Computed properties of PbCd4SeTe4 (R3m)

The starting structure is that of CdTe (F-43m), with 1/5 of the Te replaced by Se and 1/5 of the Cd replaced by Pb in one ordered arrangement.

PBEsol: plane-wave DFT (VASP), gave the structure
HSE06: hybrid DFT (VASP), at the PBEsol geometry
MACE-MPA-0: machine-learned potential, relaxed for itself
r2SCAN: meta-GGA DFT (VASP), at the PBEsol geometry

Computing times, on virtual CPUs of a shared Intel Xeon server
Method | k-points | One run
PBEsol (VASP) | 8×8×8 | 2.8 min on 6 CPUs
r2SCAN (VASP) | 8×8×8 | 79 min on 4 CPUs
HSE06 (VASP) | 4×4×4 | 12 min on 16 CPUs
MACE-MPA-0 | n/a | under 1 s on 1 CPU
One run is the wall time to compute the 10-atom cell from scratch, at fixed geometry with those k-points, plus any analysis of its bands, orbitals and charges, which differs between methods.

A machine-learned potential finds that this structure, once disturbed, distorts and gains at least 34 meV per atom. Spin-orbit coupling is left out of the properties listed below, though the crystal holds Pb and Te.

Property | Method and value
Band gap (eV) | PBEsol gives 0.58, HSE06 gives 1.41, r2SCAN gives 1.06
Formation energy (eV/atom) | PBEsol gives −0.335, MACE-MPA-0 gives −0.451
Volume per atom (Å³) | PBEsol gives 35.02, MACE-MPA-0 gives 37.55

In PBEsol the gap is direct; the valence edge is mainly Te p.

At 0 K, MACE-MPA-0 finds a vibration that is very soft or unstable.

The crystal is trigonal (R3m). Its primitive cell in POSCAR format:
PbCd4SeTe4
1.0
4.5442 0 0
-2.2721 -3.9354 0
0 2.6236 -19.5843
Se Cd Te Pb
1 4 4 1
Direct
0.8542 0.7083 0.5625
0.9945 0.989 0.9835
0.8089 0.6177 0.4266
0.199 0.3979 0.5969
0.5969 0.1939 0.7908
0.0428 0.0855 0.1283
0.4585 0.9171 0.3756
0.2474 0.4948 0.7423
0.6452 0.2903 0.9355
0.4027 0.8054 0.2081